Crystal record: LaYRe4Si2C2 (Amm2)

LaYRe4Si2C2 was derived from YRe2SiC (Cmcm) by replacing 50% of the Y by La in an ordered pattern.

How was it computed?
PBE: plane-wave DFT (VASP), gave the structure
PET-OMat-S: machine-learned potential, relaxed for itself

Computing times, on virtual CPUs of a shared server
Method | k-points | One run
PBE (VASP) | 8×8×4 | 3.7 min on 6 CPUs
revTPSS (VASP) | 8×8×4 | 12 min on 6 CPUs
PET-OMat-S | n/a | under 1 s on 1 CPU
One run is the wall time to compute the 10-atom cell from scratch, at fixed geometry with those k-points, plus any analysis of its bands, orbitals and charges, which differs between methods.

A machine-learned potential finds that this structure, once disturbed, distorts and gains at least 18 meV per atom. The density of states is a broadened average over interpolated bands, and can be 20% or more from the value at the Fermi level itself. The formation energy's elemental references include diamond-cubic C.

Where are the atoms?
data_LaYRe4Si2C2
_symmetry_space_group_name_H-M 'Amm2'
_symmetry_Int_Tables_number 38
_cell_length_a 7.334
_cell_length_b 4.013
_cell_length_c 10.969
_cell_angle_alpha 90
_cell_angle_beta 90
_cell_angle_gamma 90
loop_
_atom_site_label
_atom_site_fract_x
_atom_site_fract_y
_atom_site_fract_z
C1 0.2412 0 0.0008
Si1 0.5 0 0.7352
Si2 0 0 0.2654
La1 0.5 0 0.457
Y1 0 0 0.5425
Re1 0.3091 0 0.1738
Re2 0.1851 0 0.8253

What is known of its stability?
At 0 K, PET-OMat-S finds it unstable, with imaginary vibration in a supercell of 80 atoms (down to 96i cm⁻¹).

What does the calculation predict?
Property | Method and value
Formation energy (eV/atom) | PBE gives −0.454, PET-OMat-S gives −0.460
Volume per atom (Å³) | PBE gives 16.14, PET-OMat-S gives 16.14
Bulk modulus (GPa) | PET-OMat-S gives 198
Density of states within 0.4 eV of E_F (states/eV per atom) | PBE gives 0.52

It has no band gap in PBE, and the states at the Fermi level are mainly Re d.